Relaxed structures: Ba3NiO4

The amount of Si in Ba3NiO4 was varied, by putting it in place of one O atom (next to 1 Ni) in cells of 32 and 16 atoms. In each cell the atoms and the lattice relaxed.

Ba3NiO4 (R-3c), spin-polarized, relaxed in HISS:
{"group": "R-3c", "cell": {"a": 7.828, "c": 16.529}, "sites": [["Ba", "18e", 0, 0.4165, 0.25], ["Ni", "6a", 0, 0, 0.25], ["O", "6b", 0, 0, 0], ["O", "18e", 0, 0.2325, 0.75]]}

Si substituting for O (next to 1 Ni) in Ba3NiO4 (R-3c), 6.25% Si, spin-polarized, relaxed in HSE06:
32
Lattice="-7.9528 0 0 3.9764 -6.8623 -0.0675 3.9764 -2.176 11.2529" pbc="T T T"
O 1.793 -4.598 1.147
Ba -2.492 -0.738 1.155
O -0.976 -6.221 1.348
O -0.944 -3.061 1.302
Ba -3.446 -4.704 1.361
Ni -0.016 -4.655 1.367
Ba -6.353 -1.774 1.377
O -3.987 -2.239 2.749
Ba -1.394 -3.073 3.985
Ba -0.618 -6.821 4.161
Si 2.437 -6.821 4.161
Ni 4.496 -6.821 4.161
O -3.003 -5.089 4.216
O 0.973 -1.69 4.173
Ba 2.582 -3.705 4.404
O -0.011 -4.54 5.64
O -0.976 -7.42 6.973
Ba -2.377 -5.005 7.012
Ni -3.992 -2.123 7.022
Ba 0.531 -2.074 7.028
O 3.033 -3.718 7.087
Ba 1.484 -6.041 7.234
O -2.183 -2.181 7.242
O 3.936 -6.723 8.439
Ba 2.257 -8.486 9.801
Ba 6.234 -7.331 9.773
O -1.887 -4.477 9.821
Ni -0.07 -4.477 9.821
Ba 3.338 -4.477 9.821
O 0.836 -2.892 9.768
O 0.836 -6.063 9.874
O 3.936 -2.232 11.203

Si substituting for O (next to 1 Ni) in Ba3NiO4 (R-3c), 6.25% Si, spin-polarized, relaxed in PBEsol:
32
Lattice="-7.8684 0 0 3.9342 -6.7491 -0.0602 3.9342 -2.1513 11.1679" pbc="T T T"
Ba -2.474 -0.701 1.149
O 1.754 -4.538 1.183
Ni -0.043 -4.58 1.285
O -0.939 -2.993 1.278
O -0.995 -6.123 1.361
Ba -3.398 -4.615 1.376
Ba -6.286 -1.758 1.378
O -3.93 -2.217 2.699
Ba -1.337 -3.024 3.933
Ba -0.609 -6.712 4.135
Si 2.376 -6.712 4.135
Ni 4.429 -6.712 4.135
O 1.003 -1.673 4.137
O -2.931 -5.003 4.194
Ba 2.597 -3.651 4.398
O 0.004 -4.458 5.632
O -0.995 -7.301 6.91
Ba -2.352 -4.917 6.953
Ni -3.977 -2.095 7.046
Ba 0.536 -2.06 6.955
O 2.995 -3.682 7.053
O -2.18 -2.137 7.148
Ba 1.46 -5.975 7.182
O 3.89 -6.627 8.373
Ba 2.243 -8.36 9.742
Ba 6.178 -7.216 9.697
O -1.868 -4.413 9.749
Ni -0.06 -4.413 9.749
Ba 3.279 -4.413 9.749
O 0.836 -2.838 9.671
O 0.836 -5.988 9.828
O 3.89 -2.2 11.126

Si substituting for O (next to 1 Ni) in Ba3NiO4 (R-3c), 6.25% Si, spin-polarized, relaxed in r2SCAN:
32
Lattice="-7.9559 0 0 3.9779 -6.8422 -0.0663 3.9779 -2.172 11.2925" pbc="T T T"
O 1.775 -4.585 1.153
Ba -2.501 -0.725 1.157
O -0.983 -6.206 1.347
O -0.949 -3.06 1.293
Ba -3.436 -4.675 1.37
Ni -0.025 -4.647 1.372
Ba -6.353 -1.782 1.374
O -3.986 -2.253 2.733
Ba -1.373 -3.063 3.993
Ba -0.628 -6.801 4.177
Si 2.412 -6.801 4.177
Ni 4.462 -6.801 4.177
O -2.972 -5.091 4.236
O 1.006 -1.669 4.184
Ba 2.605 -3.698 4.427
O -0.008 -4.508 5.687
O -0.983 -7.396 7.006
Ba -2.375 -4.979 7.045
Ni -4.002 -2.113 7.048
Ba 0.542 -2.085 7.05
O 3.029 -3.701 7.126
Ba 1.477 -6.035 7.262
O -2.203 -2.176 7.267
O 3.934 -6.707 8.477
Ba 2.269 -8.461 9.846
Ba 6.247 -7.314 9.8
O 0.84 -2.888 9.782
O 0.84 -6.044 9.93
O -1.876 -4.466 9.856
Ni -0.065 -4.466 9.856
Ba 3.323 -4.466 9.856
O 3.934 -2.226 11.235

Si substituting for O (next to 1 Ni) in Ba3NiO4 (R-3c), 6.25% Si, spin-polarized, relaxed in HISS:
32
Lattice="-7.9328 0 0 3.9664 -6.8646 -0.0651 3.9664 -2.1798 11.1639" pbc="T T T"
Ba -2.476 -0.73 1.143
O 1.793 -4.59 1.17
O -0.965 -6.215 1.337
O -0.943 -3.061 1.293
Ba -3.431 -4.69 1.356
Ni -0.014 -4.648 1.365
Ba -6.341 -1.765 1.369
O -3.969 -2.232 2.733
Ba -1.418 -3.067 3.972
Ba -0.617 -6.824 4.129
Si 2.448 -6.824 4.129
Ni 4.513 -6.824 4.129
O 0.964 -1.7 4.143
O -3.002 -5.083 4.181
Ba 2.548 -3.716 4.352
O -0.003 -4.551 5.591
O -0.965 -7.433 6.922
Ba -2.374 -5.019 6.955
O 3.024 -3.722 7.031
Ni -3.98 -2.135 6.959
Ba 0.536 -2.093 6.968
Ba 1.491 -6.053 7.181
O -2.173 -2.194 7.154
O 3.919 -6.732 8.374
Ba 2.249 -8.49 9.724
Ba 6.215 -7.337 9.699
O -1.889 -4.482 9.744
Ni -0.076 -4.482 9.744
Ba 3.325 -4.482 9.744
O 0.828 -2.9 9.689
O 0.828 -6.063 9.799
O 3.919 -2.231 11.114

Si substituting for O (next to 1 Ni) in Ba3NiO4 (R-3c), 12.5% Si, spin-polarized, relaxed in HSE06:
16
Lattice="4.0401 2.4366 5.7343 -4.0401 2.4366 5.7343 0 -4.5126 5.5877" pbc="T T T"
O 0.921 -1.661 4.273
Si -1.553 0.09 4.264
Ni 0.517 0.09 4.264
O 3.981 2.353 5.718
Ba 1.419 1.766 6.944
Ba 0.374 -2.166 7.058
Ba -2.622 0.851 7.319
O -0.059 0.264 8.544
Ba 2.53 -0.64 9.736
O 0.921 -2.672 9.843
Ba -0.618 2.527 9.998
Ba -1.51 -1.256 10.114
O -0.99 -1.318 12.804
Ni -0.047 0.27 12.792
O 1.765 0.27 12.792
O -0.99 1.859 12.781

Si substituting for O (next to 1 Ni) in Ba3NiO4 (R-3c), 12.5% Si, spin-polarized, relaxed in PBEsol (doubtful):
16
Lattice="3.9775 2.3859 5.7176 -3.9775 2.3859 5.7176 0 -4.4055 5.566" pbc="T T T"
O 0.968 -1.615 4.317
Si -1.596 0.092 4.25
Ni 0.432 0.092 4.25
Ba 1.365 1.741 6.911
Ba 0.453 -2.111 7.033
Ba -2.612 0.828 7.308
O 0.021 0.288 8.599
O 0.968 -2.607 9.75
Ba 2.513 -0.567 9.727
Ba -0.67 2.478 9.968
Ba -1.464 -1.269 10.057
O 0.021 4.667 11.337
O -1.023 -1.295 12.729
Ni -0.075 0.275 12.751
O 1.723 0.275 12.751
O -1.023 1.844 12.773

Si substituting for O (next to 1 Ni) in Ba3NiO4 (R-3c), 12.5% Si, spin-polarized, relaxed in r2SCAN:
16
Lattice="4.0431 2.4168 5.765 -4.0431 2.4168 5.765 0 -4.4964 5.6263" pbc="T T T"
O 0.96 -1.643 4.305
Si -1.584 0.084 4.289
Ni 0.476 0.084 4.289
O 3.981 2.353 5.783
Ba 1.436 1.772 6.985
Ba 0.412 -2.164 7.102
Ba -2.607 0.813 7.358
O -0.062 0.232 8.56
Ba 2.563 -0.644 9.788
O 0.96 -2.685 9.899
Ba -0.635 2.501 10.054
Ba -1.48 -1.267 10.182
O -1.017 1.828 12.836
O -1.017 -1.323 12.898
Ni -0.07 0.253 12.867
O 1.728 0.253 12.867

Si substituting for O (next to 1 Ni) in Ba3NiO4 (R-3c), 12.5% Si, spin-polarized, relaxed in HISS:
16
Lattice="4.0244 2.4373 5.696 -4.0244 2.4373 5.696 0 -4.5162 5.5513" pbc="T T T"
O 0.909 -1.666 4.249
Si -1.539 0.09 4.236
Ni 0.534 0.09 4.236
Ba 1.421 1.769 6.894
Ba 0.395 -2.169 7.011
Ba -2.603 0.848 7.274
O -0.057 0.268 8.493
Ba 2.498 -0.631 9.686
O 0.909 -2.671 9.774
Ba -0.623 2.527 9.932
Ba -1.526 -1.268 10.033
O -0.057 4.785 11.37
O -0.99 -1.315 12.722
Ni -0.045 0.269 12.707
O 1.764 0.269 12.707
O -0.99 1.852 12.693
